Relaxed structures: Ti2NbSn

Films of Ti2NbSn with (110) faces were cut to different thicknesses. Each has the bulk's composition, and bare surfaces. Indices refer to the conventional cell of the ordered crystal (Ama2). On the cubic axes of the simpler crystal in which Ti and Nb aren't told apart, (110) is of the type {211}. The in-plane lattice was held at the bulk's, and all atoms relaxed.

Ti2NbSn (Ama2), relaxed in PBEsol:
{"group": "Ama2", "cell": {"a": 5.242, "b": 7.371, "c": 7.297}, "sites": [["Nb", "4b", 0.25, 0.122, 0.3584], ["Sn", "4b", 0.25, 0.2422, 0.7414], ["Ti", "4a", 0, 0, 0.0014], ["Ti", "4b", 0.25, 0.3712, 0.112]]}

Ti2NbSn (Ama2), relaxed in r2SCAN+D3(BJ):
{"group": "Ama2", "cell": {"a": 5.264, "b": 7.386, "c": 7.317}, "sites": [["Nb", "4b", 0.25, 0.1226, 0.3582], ["Sn", "4b", 0.25, 0.2422, 0.7414], ["Ti", "4a", 0, 0, 0.0019], ["Ti", "4b", 0.25, 0.371, 0.1117]]}

The (110) surface of Ti2NbSn (Ama2), 4.3 Å film, relaxed in r2SCAN:
16
Lattice="9.1321 0 0 0 7.3582 0 0 0 16.2294" pbc="T T F"
Sn 8.276 1.855 6.698
Sn 3.584 2.011 6.839
Nb 0.37 4.501 6.865
Ti 4.611 6.7 6.858
Ti 5.917 3.804 7.104
Ti 1.355 7.279 7.234
Ti 7.784 6.408 7.662
Nb 3.135 4.776 7.878
Nb 6.033 1.096 8.352
Ti 1.383 2.729 8.567
Ti 7.813 3.6 8.995
Ti 3.251 0.125 9.125
Nb 8.798 0.822 9.364
Ti 4.557 3.021 9.372
Sn 5.584 5.69 9.39
Sn 0.892 5.534 9.532

The (110) surface of Ti2NbSn (Ama2), 4.3 Å film, relaxed in PBEsol:
16
Lattice="9.0448 0 0 0 7.2967 0 0 0 16.2294" pbc="T T F"
Sn 8.186 1.817 6.691
Sn 3.571 2.006 6.827
Nb 0.315 4.458 6.909
Ti 4.616 6.663 6.885
Ti 5.895 3.799 7.131
Ti 1.357 7.187 7.22
Ti 7.706 6.342 7.705
Nb 3.107 4.749 7.854
Nb 5.973 1.1 8.376
Ti 1.375 2.693 8.524
Ti 7.724 3.538 9.009
Ti 3.185 0.151 9.098
Nb 8.766 0.809 9.321
Ti 4.464 3.015 9.345
Sn 5.509 5.654 9.403
Sn 0.895 5.466 9.539

The (110) surface of Ti2NbSn (Ama2), 6.4 Å film, relaxed in r2SCAN:
24
Lattice="9.1321 0 0 0 7.3582 0 0 0 18.3653" pbc="T T F"
Nb 0.306 4.581 6.692
Ti 4.582 6.657 6.658
Sn 8.294 1.874 6.999
Sn 3.715 1.982 7.033
Ti 6.013 3.707 7.053
Ti 1.355 7.275 7.106
Ti 7.712 6.381 7.594
Nb 3.044 4.827 7.65
Ti 1.454 2.895 8.614
Nb 6.061 0.974 8.658
Sn 5.406 5.581 9.095
Ti 3.068 0.018 9.183
Ti 7.634 3.793 9.183
Sn 0.73 5.581 9.27
Nb 0.074 0.974 9.708
Ti 4.681 2.895 9.752
Nb 3.092 4.827 10.715
Ti 7.556 6.381 10.771
Sn 2.421 1.982 11.332
Ti 0.122 3.707 11.312
Ti 4.781 7.275 11.259
Sn 6.974 1.874 11.367
Nb 5.83 4.581 11.674
Ti 1.554 6.657 11.707

The (110) surface of Ti2NbSn (Ama2), 6.4 Å film, relaxed in PBEsol:
24
Lattice="9.0448 0 0 0 7.2967 0 0 0 18.3653" pbc="T T F"
Nb 0.277 4.554 6.725
Ti 4.53 6.59 6.681
Sn 8.224 1.86 7.017
Sn 3.677 1.961 7.05
Ti 5.964 3.675 7.07
Ti 1.352 7.226 7.134
Ti 7.637 6.332 7.591
Nb 3.012 4.781 7.667
Ti 1.445 2.87 8.627
Nb 6.008 0.967 8.658
Sn 5.362 5.534 9.09
Ti 3.038 0.017 9.183
Ti 7.561 3.748 9.183
Sn 0.715 5.534 9.276
Nb 0.069 0.967 9.707
Ti 4.632 2.87 9.738
Nb 3.065 4.781 10.698
Ti 7.485 6.332 10.774
Ti 4.725 7.226 11.231
Sn 6.898 1.86 11.348
Sn 2.4 1.961 11.315
Ti 0.113 3.675 11.296
Nb 5.8 4.554 11.64
Ti 1.547 6.59 11.684

The (110) surface of Ti2NbSn (Ama2), 8.5 Å film, relaxed in r2SCAN:
32
Lattice="9.1321 0 0 0 7.3582 0 0 0 20.5012" pbc="T T F"
Ti 4.667 6.644 6.729
Nb 0.231 4.557 6.756
Sn 8.259 1.843 6.9
Sn 3.684 1.981 6.964
Ti 5.945 3.805 7.042
Ti 1.327 7.214 7.064
Ti 7.68 6.377 7.624
Nb 3.059 4.839 7.684
Nb 6.048 1.009 8.587
Ti 1.426 2.864 8.568
Ti 3.056 0.018 9.082
Ti 7.657 3.724 9.057
Sn 0.76 5.587 9.34
Sn 5.408 5.604 9.256
Ti 4.614 2.899 9.637
Nb 0 0.984 9.672
Nb 3.103 4.663 10.829
Ti 7.622 6.578 10.864
Sn 2.343 1.907 11.161
Sn 6.828 1.924 11.245
Ti 4.578 0.045 11.445
Ti 0.048 3.697 11.419
Nb 6.188 4.688 11.914
Ti 1.678 6.543 11.933
Nb 0.044 1.16 12.817
Ti 4.556 2.698 12.877
Ti 1.777 3.535 13.437
Ti 6.291 0.126 13.459
Sn 8.551 5.66 13.537
Sn 3.977 5.522 13.601
Nb 2.872 0.878 13.746
Ti 7.568 2.965 13.772

The (110) surface of Ti2NbSn (Ama2), 8.5 Å film, relaxed in PBEsol:
32
Lattice="9.0448 0 0 0 7.2967 0 0 0 20.5012" pbc="T T F"
Nb 0.2 4.53 6.799
Ti 4.611 6.577 6.769
Sn 8.18 1.829 6.913
Sn 3.64 1.957 6.974
Ti 5.895 3.758 7.086
Ti 1.324 7.167 7.098
Nb 3.033 4.79 7.717
Ti 7.612 6.334 7.668
Nb 5.985 1.001 8.589
Ti 1.41 2.843 8.567
Ti 3.037 0.02 9.089
Ti 7.595 3.691 9.066
Sn 5.365 5.553 9.276
Sn 0.759 5.543 9.361
Ti 4.561 2.873 9.622
Nb 9.04 0.981 9.661
Nb 3.078 4.629 10.84
Ti 7.557 6.521 10.88
Sn 2.315 1.895 11.14
Sn 6.754 1.905 11.225
Ti 4.523 0.042 11.435
Ti 0.037 3.669 11.412
Nb 6.133 4.649 11.913
Ti 1.664 6.491 11.935
Nb 0.041 1.142 12.784
Ti 4.507 2.686 12.833
Ti 6.224 0.109 13.415
Ti 1.75 3.518 13.403
Sn 8.479 5.606 13.527
Sn 3.939 5.477 13.589
Nb 2.873 0.882 13.702
Ti 7.508 2.929 13.732

The (110) surface of Ti2NbSn (Ama2), 10.7 Å film, relaxed in r2SCAN:
40
Lattice="9.1321 0 0 0 7.3582 0 0 0 22.637" pbc="T T F"
Nb 0.242 4.535 6.74
Ti 4.694 6.66 6.719
Sn 8.241 1.826 6.88
Sn 3.68 1.984 6.956
Ti 5.949 3.809 7.035
Ti 1.314 7.234 7.077
Ti 7.664 6.369 7.612
Nb 3.046 4.833 7.693
Nb 6.032 1.007 8.621
Ti 1.422 2.858 8.585
Ti 7.655 3.7 9.026
Ti 3.04 0.03 9.079
Sn 5.405 5.596 9.224
Sn 0.724 5.577 9.316
Nb 0.013 1.011 9.649
Ti 4.597 2.887 9.636
Nb 3.095 4.681 10.739
Ti 7.593 6.575 10.798
Ti 4.602 0.071 11.319
Sn 2.348 1.919 11.305
Sn 6.855 1.919 11.332
Ti 0.036 3.616 11.319
Ti 1.61 6.575 11.839
Nb 6.109 4.681 11.898
Nb 0.058 1.011 12.988
Ti 4.607 2.887 13.001
Sn 8.479 5.577 13.321
Sn 3.799 5.596 13.413
Ti 6.164 0.03 13.558
Ti 1.549 3.7 13.611
Nb 3.172 1.007 14.016
Ti 7.781 2.858 14.052
Nb 6.157 4.833 14.944
Ti 1.539 6.369 15.025
Ti 3.255 3.809 15.602
Ti 7.889 7.234 15.56
Sn 5.524 1.984 15.681
Sn 0.962 1.826 15.757
Nb 8.962 4.535 15.897
Ti 4.51 6.66 15.918

The (110) surface of Ti2NbSn (Ama2), 10.7 Å film, relaxed in PBEsol:
40
Lattice="9.0448 0 0 0 7.2967 0 0 0 22.637" pbc="T T F"
Nb 0.214 4.51 6.793
Ti 4.633 6.594 6.765
Sn 8.167 1.816 6.916
Sn 3.638 1.961 6.981
Ti 5.901 3.764 7.086
Ti 1.315 7.19 7.125
Nb 3.021 4.786 7.727
Ti 7.594 6.324 7.653
Nb 5.974 0.998 8.638
Ti 1.413 2.835 8.605
Ti 3.02 0.029 9.1
Ti 7.584 3.676 9.054
Sn 5.358 5.546 9.245
Sn 0.721 5.533 9.342
Ti 4.549 2.855 9.638
Nb 0.013 1.006 9.662
Nb 3.068 4.638 10.749
Ti 7.523 6.52 10.802
Ti 4.558 0.067 11.319
Sn 2.33 1.901 11.306
Sn 6.785 1.901 11.331
Ti 0.035 3.586 11.319
Ti 1.592 6.52 11.835
Nb 6.047 4.638 11.888
Nb 0.058 1.006 12.975
Ti 4.566 2.855 12.999
Sn 8.394 5.533 13.295
Sn 3.757 5.546 13.392
Ti 6.095 0.029 13.537
Ti 1.531 3.676 13.583
Nb 3.141 0.998 13.999
Ti 7.702 2.835 14.032
Nb 6.095 4.786 14.91
Ti 1.522 6.324 14.984
Ti 7.8 7.19 15.512
Ti 3.214 3.764 15.551
Sn 0.949 1.816 15.721
Sn 5.478 1.961 15.656
Nb 8.902 4.51 15.844
Ti 4.483 6.594 15.872

The (110) surface of Ti2NbSn (Ama2), 10.7 Å film, relaxed in r2SCAN+D3(BJ):
40
Lattice="9.0702 0 0 0 7.3178 0 0 0 22.637" pbc="T T F"
Nb 0.244 4.508 6.742
Ti 4.671 6.619 6.72
Sn 8.188 1.813 6.883
Sn 3.656 1.972 6.956
Ti 5.92 3.796 7.035
Ti 1.315 7.2 7.079
Ti 7.61 6.331 7.613
Nb 3.03 4.803 7.695
Nb 5.995 1.006 8.634
Ti 1.422 2.839 8.597
Ti 7.602 3.672 9.038
Ti 3.022 0.036 9.086
Sn 5.372 5.566 9.229
Sn 0.721 5.548 9.317
Ti 4.563 2.867 9.639
Nb 0.012 1.011 9.656
Nb 3.076 4.656 10.745
Ti 7.548 6.537 10.803
Ti 4.571 0.067 11.319
Sn 2.334 1.908 11.303
Sn 6.807 1.908 11.334
Ti 0.035 3.606 11.319
Ti 1.594 6.537 11.834
Nb 6.065 4.656 11.892
Nb 0.059 1.011 12.981
Ti 4.578 2.867 12.998
Sn 8.42 5.548 13.32
Sn 3.77 5.566 13.408
Ti 6.119 0.036 13.551
Ti 1.54 3.672 13.599
Nb 3.146 1.006 14.003
Ti 7.719 2.839 14.04
Nb 6.111 4.803 14.942
Ti 1.531 6.331 15.024
Ti 3.221 3.796 15.602
Ti 7.826 7.2 15.558
Sn 5.485 1.972 15.681
Sn 0.953 1.813 15.754
Nb 8.897 4.508 15.895
Ti 4.47 6.619 15.917
